Relaxed structures: In3Al2P5

Biaxial strain was applied to In3Al2P5 in the (11-20) plane. Positive strain is tensile. Indices refer to the conventional cell of the ordered crystal (R3m). On the cubic axes of the simpler crystal in which Al and In aren't told apart, (11-20) is of the type {110}. The atoms and the rest of the lattice relaxed, so that the only stress is the imposed one.

In3Al2P5 (R3m), -1% biaxial strain in the (11-20) plane, relaxed in r2SCAN (VASP):
{"group": "Cm", "cell": {"a": 6.942, "b": 4.077, "c": 16.58, "beta": 98.02}, "sites": [["Al", "2a", 0.1981, 0, 0.5932], ["Al", "2a", 0.3018, 0.5, 0.4071], ["In", "2a", 0.0959, 0.5, 0.7904], ["In", "2a", 0.401, 0, 0.2091], ["In", "2a", 0.4985, 0.5, 0.9999], ["P", "2a", 0.0467, 0.5, 0.6353], ["P", "2a", 0.1506, 0, 0.4494], ["P", "2a", 0.2551, 0.5, 0.2645], ["P", "2a", 0.3525, 0, 0.0553], ["P", "2a", 0.45, 0.5, 0.846]]}

In3Al2P5 (R3m), -1% biaxial strain in the (11-20) plane, relaxed in PBEsol (VASP):
{"group": "Cm", "cell": {"a": 6.925, "b": 4.069, "c": 16.525, "beta": 98.03}, "sites": [["Al", "2a", 0.1982, 0, 0.5936], ["Al", "2a", 0.3017, 0.5, 0.4072], ["In", "2a", 0.0958, 0.5, 0.7906], ["In", "2a", 0.4009, 0, 0.2088], ["In", "2a", 0.4984, 0.5, 0.9999], ["P", "2a", 0.0469, 0.5, 0.6355], ["P", "2a", 0.1506, 0, 0.4493], ["P", "2a", 0.255, 0.5, 0.264], ["P", "2a", 0.3525, 0, 0.0551], ["P", "2a", 0.4499, 0.5, 0.846]]}

In3Al2P5 (R3m), -2% biaxial strain in the (11-20) plane, relaxed in r2SCAN (VASP):
{"group": "Cm", "cell": {"a": 6.872, "b": 4.107, "c": 16.413, "beta": 98.02}, "sites": [["Al", "2a", 0.1988, 0, 0.5935], ["Al", "2a", 0.3012, 0.5, 0.4075], ["In", "2a", 0.0948, 0.5, 0.7906], ["In", "2a", 0.3985, 0, 0.2094], ["In", "2a", 0.4972, 0.5, 0.0002], ["P", "2a", 0.0486, 0.5, 0.6348], ["P", "2a", 0.1513, 0, 0.4491], ["P", "2a", 0.2549, 0.5, 0.2643], ["P", "2a", 0.3535, 0, 0.055], ["P", "2a", 0.4512, 0.5, 0.8457]]}

In3Al2P5 (R3m), -2% biaxial strain in the (11-20) plane, relaxed in PBEsol (VASP):
{"group": "Cm", "cell": {"a": 6.855, "b": 4.1, "c": 16.358, "beta": 98.03}, "sites": [["Al", "2a", 0.1989, 0, 0.5939], ["Al", "2a", 0.301, 0.5, 0.4077], ["In", "2a", 0.0948, 0.5, 0.7907], ["In", "2a", 0.3983, 0, 0.2092], ["In", "2a", 0.497, 0.5, 0.0002], ["P", "2a", 0.0491, 0.5, 0.635], ["P", "2a", 0.1513, 0, 0.4489], ["P", "2a", 0.2548, 0.5, 0.2638], ["P", "2a", 0.3534, 0, 0.0548], ["P", "2a", 0.4513, 0.5, 0.8457]]}

In3Al2P5 (R3m), -3% biaxial strain in the (11-20) plane, relaxed in r2SCAN (VASP):
{"group": "Cm", "cell": {"a": 6.801, "b": 4.14, "c": 16.245, "beta": 98.02}, "sites": [["Al", "2a", 0.1998, 0, 0.5938], ["Al", "2a", 0.3005, 0.5, 0.4079], ["In", "2a", 0.0942, 0.5, 0.7908], ["In", "2a", 0.3954, 0, 0.2098], ["In", "2a", 0.4954, 0.5, 0.0005], ["P", "2a", 0.0511, 0.5, 0.6344], ["P", "2a", 0.1521, 0, 0.4487], ["P", "2a", 0.2544, 0.5, 0.264], ["P", "2a", 0.3542, 0, 0.0547], ["P", "2a", 0.453, 0.5, 0.8454]]}

In3Al2P5 (R3m), -3% biaxial strain in the (11-20) plane, relaxed in PBEsol (VASP):
{"group": "Cm", "cell": {"a": 6.785, "b": 4.134, "c": 16.191, "beta": 98.03}, "sites": [["Al", "2a", 0.2001, 0, 0.5942], ["Al", "2a", 0.3, 0.5, 0.4082], ["In", "2a", 0.0941, 0.5, 0.7909], ["In", "2a", 0.3951, 0, 0.2097], ["In", "2a", 0.4952, 0.5, 0.0005], ["P", "2a", 0.0519, 0.5, 0.6345], ["P", "2a", 0.1521, 0, 0.4485], ["P", "2a", 0.2543, 0.5, 0.2636], ["P", "2a", 0.3543, 0, 0.0545], ["P", "2a", 0.4531, 0.5, 0.8453]]}

In3Al2P5 (R3m), -3% biaxial strain in the (11-20) plane, other dimensions held, relaxed in r2SCAN (VASP):
{"group": "Cm", "cell": {"a": 6.801, "b": 4.048, "c": 16.245, "beta": 98.02}, "sites": [["Al", "2a", 0.1989, 0, 0.5936], ["Al", "2a", 0.3012, 0.5, 0.4079], ["In", "2a", 0.0951, 0.5, 0.7901], ["In", "2a", 0.3983, 0, 0.2094], ["In", "2a", 0.4972, 0.5, 0.9999], ["P", "2a", 0.0487, 0.5, 0.6345], ["P", "2a", 0.1512, 0, 0.4491], ["P", "2a", 0.2546, 0.5, 0.2646], ["P", "2a", 0.3534, 0, 0.0552], ["P", "2a", 0.4513, 0.5, 0.8456]]}

In3Al2P5 (R3m), -3% biaxial strain in the (11-20) plane, other dimensions held, relaxed in PBEsol (VASP):
{"group": "Cm", "cell": {"a": 6.785, "b": 4.039, "c": 16.191, "beta": 98.03}, "sites": [["Al", "2a", 0.1991, 0, 0.594], ["Al", "2a", 0.3011, 0.5, 0.4082], ["In", "2a", 0.0953, 0.5, 0.7902], ["In", "2a", 0.3981, 0, 0.2092], ["In", "2a", 0.497, 0.5, 0.9999], ["P", "2a", 0.0491, 0.5, 0.6346], ["P", "2a", 0.1511, 0, 0.4489], ["P", "2a", 0.2544, 0.5, 0.2643], ["P", "2a", 0.3532, 0, 0.055], ["P", "2a", 0.4516, 0.5, 0.8456]]}
